Relaxed structures: Fe2Ni9Zn

One point defect at a time was put into Fe2Ni9Zn: Ni vacancy (site 1 of 4); Ni vacancy (site 4 of 4). The perfect cell has 48 atoms. Its lattice was held, and the atoms relaxed.

Fe2Ni9Zn (P4/mmm), spin-polarized, relaxed in PBEsol:
{"group": "P4/mmm", "cell": {"a": 3.499, "c": 10.455}, "sites": [["Fe", "2g", 0, 0, 0.3322], ["Ni", "1c", 0.5, 0.5, 0], ["Ni", "2e", 0, 0.5, 0.5], ["Ni", "2h", 0.5, 0.5, 0.3351], ["Ni", "4i", 0, 0.5, 0.171], ["Zn", "1a", 0, 0, 0]]}

Fe2Ni9Zn (P4/mmm), spin-polarized, relaxed in r2SCAN:
{"group": "P4/mmm", "cell": {"a": 3.524, "c": 10.521}, "sites": [["Fe", "2g", 0, 0, 0.3319], ["Ni", "1c", 0.5, 0.5, 0], ["Ni", "2e", 0, 0.5, 0.5], ["Ni", "2h", 0.5, 0.5, 0.3348], ["Ni", "4i", 0, 0.5, 0.1698], ["Zn", "1a", 0, 0, 0]]}

A neutral Ni vacancy (site 1 of 4) in Fe2Ni9Zn (P4/mmm), 48-atom cell, spin-polarized, relaxed in PBEsol:
{"group": "I4/mmm", "cell": {"a": 6.998, "c": 20.911}, "sites": [["Fe", "16m", 0.2495, 0.2495, 0.1658], ["Ni", "2a", 0, 0, 0], ["Ni", "4c", 0, 0.5, 0], ["Ni", "4e", 0, 0, 0.1671], ["Ni", "4e", 0, 0, 0.333], ["Ni", "8g", 0, 0.5, 0.1676], ["Ni", "16n", 0, 0.2498, 0.2501], ["Ni", "16n", 0, 0.2502, 0.0846], ["Ni", "16n", 0, 0.2504, 0.4139], ["Zn", "8h", 0.2424, 0.2424, 0.5]]}

A neutral Ni vacancy (site 1 of 4) in Fe2Ni9Zn (P4/mmm), 48-atom cell, spin-polarized, relaxed in r2SCAN:
{"group": "I4/mmm", "cell": {"a": 7.048, "c": 21.042}, "sites": [["Fe", "16m", 0.2496, 0.2496, 0.1655], ["Ni", "2a", 0, 0, 0], ["Ni", "4c", 0, 0.5, 0], ["Ni", "4e", 0, 0, 0.1671], ["Ni", "4e", 0, 0, 0.3332], ["Ni", "8g", 0, 0.5, 0.1673], ["Ni", "16n", 0, 0.2499, 0.2502], ["Ni", "16n", 0, 0.2499, 0.0841], ["Ni", "16n", 0, 0.2508, 0.4145], ["Zn", "8h", 0.2431, 0.2431, 0.5]]}

A neutral Ni vacancy (site 4 of 4) in Fe2Ni9Zn (P4/mmm), 48-atom cell, spin-polarized, relaxed in PBEsol:
{"group": "Imm2", "cell": {"a": 6.998, "b": 6.998, "c": 20.911}, "sites": [["Fe", "4c", 0.2445, 0, 0.4139], ["Fe", "4c", 0.2498, 0, 0.916], ["Fe", "4c", 0.2498, 0.5, 0.5839], ["Fe", "4c", 0.2499, 0.5, 0.0839], ["Ni", "2a", 0, 0, 0], ["Ni", "2a", 0, 0, 0.1653], ["Ni", "2a", 0, 0, 0.4994], ["Ni", "2a", 0, 0, 0.6646], ["Ni", "2a", 0, 0, 0.8356], ["Ni", "2b", 0, 0.5, 0.1644], ["Ni", "2b", 0, 0.5, 0.3357], ["Ni", "2b", 0, 0.5, 0.4999], ["Ni", "2b", 0, 0.5, 0.6652], ["Ni", "2b", 0, 0.5, 0.8351], ["Ni", "2b", 0, 0.5, 0.9991], ["Ni", "4d", 0, 0.2484, 0.4168], ["Ni", "4d", 0, 0.25, 0.5824], ["Ni", "4d", 0, 0.2501, 0.0825], ["Ni", "4d", 0, 0.2511, 0.9173], ["Ni", "4d", 0, 0.2526, 0.7503], ["Ni", "4d", 0, 0.2528, 0.2507], ["Ni", "8e", 0.2482, 0.2501, 0.3354], ["Ni", "8e", 0.2498, 0.2512, 0.665], ["Ni", "8e", 0.2498, 0.2492, 0.4996], ["Zn", "4c", 0.2421, 0, 0.2526], ["Zn", "4c", 0.2483, 0, 0.7499]]}

A neutral Ni vacancy (site 4 of 4) in Fe2Ni9Zn (P4/mmm), 48-atom cell, spin-polarized, relaxed in r2SCAN:
{"group": "Imm2", "cell": {"a": 7.048, "b": 7.048, "c": 21.042}, "sites": [["Fe", "4c", 0.2436, 0, 0.4135], ["Fe", "4c", 0.2496, 0, 0.9159], ["Fe", "4c", 0.2499, 0.5, 0.084], ["Fe", "4c", 0.2499, 0, 0.0841], ["Ni", "2a", 0, 0, 0], ["Ni", "2a", 0, 0, 0.166], ["Ni", "2a", 0, 0, 0.4992], ["Ni", "2a", 0, 0, 0.6651], ["Ni", "2a", 0, 0, 0.8349], ["Ni", "2b", 0, 0.5, 0.1654], ["Ni", "2b", 0, 0.5, 0.3352], ["Ni", "2b", 0, 0.5, 0.4999], ["Ni", "2b", 0, 0.5, 0.6657], ["Ni", "2b", 0, 0.5, 0.8345], ["Ni", "2b", 0, 0.5, 0.9995], ["Ni", "4d", 0, 0.2496, 0.4169], ["Ni", "4d", 0, 0.25, 0.5826], ["Ni", "4d", 0, 0.2502, 0.0828], ["Ni", "4d", 0, 0.2518, 0.9173], ["Ni", "4d", 0, 0.252, 0.7501], ["Ni", "4d", 0, 0.2523, 0.2506], ["Ni", "8e", 0.2492, 0.2514, 0.3347], ["Ni", "8e", 0.2497, 0.2511, 0.6654], ["Ni", "8e", 0.25, 0.2508, 0.9996], ["Zn", "4c", 0.2429, 0, 0.2525], ["Zn", "4c", 0.2486, 0, 0.7499]]}
